Computed properties of LaY4As5 (C2/m)

The starting structure is a calculated one from the Alexandria database (agm006088553).

How was it computed?
Structure relaxed by r2SCAN in the program VASP. Relaxed separately: PBEsol (GPAW) and the machine-learned potential MACE-MPA-0.

Computing times, on virtual CPUs of a shared Intel Xeon server
Method | k-points | One run
r2SCAN (VASP) | 8×8×8 | not given
r2SCAN (GPAW) | 8×8×8 | 52 min on 8 CPUs
PBEsol (GPAW) | 8×8×8 | 17 min on 8 CPUs
rMS-RPBEl (VASP) | 8×8×8 | not given
HSE06 (VASP) | 5×5×5 | not given
MACE-MPA-0 | n/a | under 1 s on 1 CPU
One run is the wall time to compute the 10-atom cell from scratch, at fixed geometry with those k-points, plus any analysis of its bands, orbitals and charges, which differs between methods.

The density of states is a broadened average over interpolated bands, and can be 20% or more from the value at the Fermi level itself.

Where are the atoms?
The crystal is monoclinic (C2/m). Its primitive cell in POSCAR format:
LaY4As5
1.0
0 -4.1729 0
-6.9185 2.0864 -0.0011
-1.8839 2.0864 -8.902
As Y La
5 4 1
Direct
0 0.5 0.5
0.7971 0.9015 0.6927
0.2029 0.0985 0.3073
0.6049 0.3142 0.8956
0.3951 0.6858 0.1044
0.7995 0.3949 0.2041
0.2005 0.6051 0.7959
0.5985 0.7966 0.4004
0.4015 0.2034 0.5996
0 0 0

What is known of its stability?
At 0 K, MACE-MPA-0 finds no imaginary vibration in a supercell of 80 atoms.

What does the calculation predict?
Method | Formation energy (eV/atom) | Volume per atom (Å³) | Bulk modulus (GPa) | Density of states at E_F (states/eV per atom)
r2SCAN | −1.833 | 25.70 | n/a | 0.07
PBEsol | −1.570 | 24.67 | n/a | 0.12
MACE-MPA-0 | −1.548 | 25.88 | 72 | n/a

It has no band gap in r2SCAN, and the states at the Fermi level are mainly As p and Y d.